Tetragonal Sn3PbSeS3 from first principles

This crystal was built from PbS (Fm-3m) by replacing 25% of the S by Se in an ordered pattern, then replacing 75% of the Pb by Sn in an ordered pattern.

Method
The geometry is from PBE (GPAW, 550 eV cutoff) under symmetry constraints. Values from the machine-learned potential PET-MAD-S 1.6 follow a separate relaxation.

Computing times, on virtual CPUs of a shared server
Method | k-points | One run
PBE (GPAW) | 4×4×4 | 1.8 min on 2 CPUs
r2SCAN (VASP) | 4×4×4 | not given
HSE06 (PySCF) | 2×2×2 | not given
PET-MAD-S 1.6 | n/a | under 1 s on 1 CPU
One run is the wall time to compute the 8-atom cell from scratch, at fixed geometry with those k-points, plus any analysis of its bands, orbitals and charges, which differs between methods.

A machine-learned potential finds that this structure, once disturbed, distorts and gains at least 15 meV per atom. The formation energy's elemental references include the S8 molecule.

Structure
Tetragonal, P4/mmm (No. 123), with a = 5.934 Å, c = 5.947 Å
Se 1d (1/2, 1/2, 1/2)
S 2f (0, 1/2, 0), 1b (0, 0, 1/2)
Sn 1a (0, 0, 0), 2e (0, 1/2, 1/2)
Pb 1c (1/2, 1/2, 0)

Pb has 4 S at 2.97 and 2 Se at 2.97 Å.

Properties
Property | PBE | PET-MAD-S 1.6
Formation energy (eV/atom) | −0.423 | −0.477
Volume per atom (Å³) | 26.17 | 25.99
Bulk modulus (GPa) | 53 | 54

It has no band gap in PBE. Local-orbital LDA in the program CP2K disagrees on the volume per atom, giving 24.08 Å³.

Stability
The polar vibrations of monochalcogenides of Ge, Sn or Pb are sensitive to the pseudopotential, the basis and, with a narrow gap or none, the k-mesh. Under one functional, two programs can differ on them by tens of cm⁻¹, and even on whether the cell is stable, so a difference between methods needn't come from the functional. At 0 K, PBE finds it unstable, with imaginary vibration at the zone centre (down to 88i cm⁻¹).